Crystal record: Ca2MnIr4P3 (P-4m2)

The starting structure is a calculated one from the Alexandria database (agm004537171).

Our DFT code relaxed the cell in r2SCAN, with our DFT code's soft PAW datasets, plane waves to 500 eV, Gaussian smearing of 0.1 eV. A copy was also relaxed with PBEsol (our DFT code) and the machine-learned potential PET-OMat-S.

Computing times, on virtual CPUs of a shared AMD EPYC server
Method | k-points | One run
r2SCAN (our DFT code) | 7×7×3 | 1.8 min on 1 CPU
r2SCAN (GPAW) | 7×7×3 | not given
PBEsol (our DFT code) | 7×7×3 | 79 s on 1 CPU
MS1 (VASP) | 7×7×3 | not given
r2SCAN+rVV10 (our DFT code) | 7×7×3 | 62 s on 1 CPU
HSE06 (our DFT code) | 7×7×3 | 1.7 min on 8 CPUs
PET-OMat-S | n/a | under 1 s on 1 CPU
PBEsol+DMFT (w2dynamics) | 8×8×4 | not given
One run is the wall time to compute the 10-atom cell from scratch, at fixed geometry with those k-points, plus any analysis of its bands, orbitals and charges, which differs between methods. DMFT's k-points and times are for primitive cells, which can have fewer atoms, and one run covers its bands and all the iterations of its loop.

r2SCAN tends to overstate a metal's moments. The formation energy's elemental references include antiferromagnetic fcc Mn and orthorhombic P. The density of states is a broadened average over interpolated bands, and can be 20% or more from the value at the Fermi level itself. Bulk Ca2MnIr4P3 was computed with parallel spins. At its relaxed geometry under PBEsol, the lower of two antiparallel starts ends about 230 meV per magnetic atom lower, so the moment, gap and stability given are not the ground state's. That test may not hold for r2SCAN, which finds much larger moments.

data_Ca2MnIr4P3
_symmetry_space_group_name_H-M 'P-4m2'
_symmetry_Int_Tables_number 115
_cell_length_a 4.03
_cell_length_b 4.03
_cell_length_c 10.051
_cell_angle_alpha 90
_cell_angle_beta 90
_cell_angle_gamma 90
loop_
_atom_site_label
_atom_site_fract_x
_atom_site_fract_y
_atom_site_fract_z
P1 0.5 0.5 0
P2 0 0.5 0.3671
Ca1 0.5 0 0.2506
Mn1 0 0 0
Ir1 0.5 0.5 0.5
Ir2 0 0 0.5
Ir3 0 0.5 0.1422

Property | Method and value
Formation energy (eV/atom) | r2SCAN gives −0.849, PBEsol gives −0.748, PET-OMat-S gives −0.741
Bulk modulus (GPa) | PBEsol gives 182, PET-OMat-S gives 148
Density of states within 0.4 eV of E_F (states/eV per atom) | r2SCAN gives 0.45, PBEsol gives 0.53
Shear modulus (GPa) | PBEsol gives 72, PET-OMat-S gives 65

At 0 K, PBEsol finds no imaginary vibration at the zone centre.